Cubic AgSrLaTeO6 from first principles

This crystal was modelled from LiBaPrTeO6 (F-43m) by replacing Pr by La, then replacing Li by Ag, then replacing Ba by Sr.

We optimised the atoms and lattice with plane-wave r2SCAN in our DFT code, keeping the symmetry. We then ran mBJ (VASP) on the result. For comparison we relaxed it with PBE (our DFT code) and the machine-learned potential MACE-MPA-0.

Computing times, on virtual CPUs of a shared Intel Xeon (Granite Rapids) server
Method | k-points | One run
r2SCAN (our DFT code) | 5×5×5 | 27 s on 1 CPU
r2SCAN (GPAW) | 5×5×5 | not given
PBE (our DFT code) | 5×5×5 | 12 s on 1 CPU
mBJ (VASP) | 5×5×5 | not given
MACE-MPA-0 | n/a | under 1 s on 1 CPU
One run is the wall time to compute the 10-atom cell from scratch, at fixed geometry with those k-points, plus any analysis of its bands, orbitals and charges, which differs between methods.

A machine-learned potential finds that this structure, once disturbed, distorts and gains at least 194 meV per atom. Spin-orbit coupling is left out of the properties listed below, though the crystal holds Te.

The crystal is cubic (F-43m). Its primitive cell in POSCAR format:
AgSrLaTeO6
1.0
0 4.1435 4.1435
4.1435 0 4.1435
4.1435 4.1435 0
Ag O Te Sr La
1 6 1 1 1
Direct
0 0 0
0.7305 0.2695 0.2695
0.7305 0.7305 0.2695
0.7305 0.2695 0.7305
0.2695 0.7305 0.2695
0.2695 0.2695 0.7305
0.2695 0.7305 0.7305
0.5 0.5 0.5
0.75 0.75 0.75
0.25 0.25 0.25

Ag has 6 O at 2.23 Å; Te has 6 O at 1.91 Å.

At 0 K, PBE finds it unstable, with imaginary vibration at the zone centre (down to 248i cm⁻¹).

Property | r2SCAN | mBJ | PBE | MACE-MPA-0
Band gap (eV) | 0.73 | 0.15 | 0.09 | n/a
Formation energy (eV/atom) | −1.977 | n/a | −1.729 | −1.922
Volume per atom (Å³) | 14.23 | n/a | 14.65 | 14.63
Harmonic-mean electron mass (m_e) | 0.424 | n/a | n/a | n/a
Highest TO phonon at Γ (cm⁻¹) | n/a | n/a | 641 | 667

In r2SCAN the gap is direct; the valence edge is mainly Ag d and O p.